Crystal record: Sc3HfV6Si6 (Amm2)

The starting structure is that of Sc2Nb3Ge3 (Amm2), with Nb replaced by V, Ge replaced by Si, and the Sc on one of its sites replaced by Hf.

VASP relaxed the atoms and the lattice in PBE, with PBE PAW potentials (Si, Sc_sv, V_pv, Hf_pv), a 520 eV cutoff, Gaussian smearing of 0.1 eV and 5×4×4 k-points along the computed cell's own vectors. The spins are collinear and spin–orbit coupling is left out, so no moment has an orbital part. An atom's moment is the part within a sphere round it, so the atoms' moments needn't add up to the cell's. In a test, a search of spin orders like the one below ended with antiparallel spins for three in four known antiferromagnets, and with parallel ones for seven in eight ferromagnets.

Computing times, on virtual CPUs of a shared server
Method | k-points | Work | Runs | Total CPU time
PBE (VASP) | 5×4×4 | 1 cell of 16 atoms, relaxed | 4 | 71 min
A total includes any relaxation, mostly from another method's geometry, and further runs for band edges, spin states, other properties or references, whose cells and meshes can differ.

The PBE formation energy is against the pure elements, each relaxed by the same method, and has no fitted corrections. In a test on known compounds, such values lay typically 0.05 eV per atom from measured enthalpies, and over 0.18 in one case of ten. It doesn't show whether the crystal is stable against other compounds.

The crystal is orthorhombic, Amm2 (No. 38), with a = 5.031 Å, b = 13.171 Å, c = 7.366 Å. These and the sites are of the conventional cell, and the computed one has 16 atoms.

Element | Site | Position | Spin moment in PBE (μB)
Si | 2a | 0, 0, 0.5921 | 0.00
Si | 4d | 0, 0.2013, 0.2003 | 0.00
Si | 2b | 1/2, 0, 0.3895 | 0.00
Si | 4e | 1/2, 0.2986, 0.3044 | 0.00
Sc | 4d | 0, 0.3752, 0.3757 | 0.00
Sc | 2b | 1/2, 0, 0.7647 | −0.02
V | 4e | 1/2, 0.1338, 0.1333 | 0.40
V | 8f | 0.2506, 0.1653, 0.4991 | −0.02
Hf | 2a | 0, 0, 0.2300 | −0.02

Net spin moment of the 16-atom cell: PBE gives 0.73 μB
Formation energy: PBE gives −0.624 eV/atom
Volume: PBE gives 15.25 Å³ per atom

In PBE the state given has parallel spins, and no gap or one of under 0.1 eV. Its spins started with sizes of 2.5 μB on V. The crystal was first relaxed from a start with parallel spins, and one other pattern of signs was then tried at that geometry. The first state is the one given. The other had no atom with a moment of 0.1 μB or more, with a net moment of 0.00 μB for this cell, and lay within 1 meV per atom of V of it, above or below. So small a difference leaves the true order open. The relaxation kept the symmetry of the atoms and their starting spins. Any distortions of under 0.02 Å were then averaged out.